Relaxed structures: BaAu3Ge

In BaAu3Ge, every Au atom was replaced by Pd or Pt. Each began in the structure of BaAu3Ge, and the atoms and the lattice relaxed within its symmetry.

BaAu3Ge (I4mm), relaxed in r2SCAN (VASP):
{"group": "I4mm", "cell": {"a": 4.808, "c": 10.145}, "sites": [["Au", "2a", 0, 0, 0.3973], ["Au", "4b", 0, 0.5, 0.2409], ["Ba", "2a", 0, 0, 0], ["Ge", "2a", 0, 0, 0.6482]]}

BaAu3Ge (I4mm), relaxed in PBEsol (GPAW):
{"group": "I4mm", "cell": {"a": 4.764, "c": 10.11}, "sites": [["Au", "2a", 0, 0, 0.3961], ["Au", "4b", 0, 0.5, 0.2427], ["Ba", "2a", 0, 0, 0.9996], ["Ge", "2a", 0, 0, 0.6461]]}

BaPd3Ge (I4mm), relaxed in PBEsol (GPAW):
{"group": "I4mm", "cell": {"a": 4.289, "c": 10.909}, "sites": [["Ba", "2a", 0, 0, 0.9912], ["Ge", "2a", 0, 0, 0.6342], ["Pd", "2a", 0, 0, 0.4093], ["Pd", "4b", 0, 0.5, 0.2462]]}

BaPt3Ge (I4mm), held on the lattice of BaAu3Ge, relaxed in r2SCAN (VASP):
{"group": "I4mm", "cell": {"a": 4.808, "c": 10.149}, "sites": [["Ba", "2a", 0, 0, 0.9968], ["Ge", "2a", 0, 0, 0.6397], ["Pt", "2a", 0, 0, 0.4018], ["Pt", "4b", 0, 0.5, 0.2445]]}

BaPt3Ge (I4mm), held on the lattice of BaAu3Ge, relaxed in PBEsol (GPAW):
{"group": "I4mm", "cell": {"a": 4.764, "c": 10.111}, "sites": [["Ba", "2a", 0, 0, 0.9963], ["Ge", "2a", 0, 0, 0.6391], ["Pt", "2a", 0, 0, 0.3987], ["Pt", "4b", 0, 0.5, 0.2466]]}
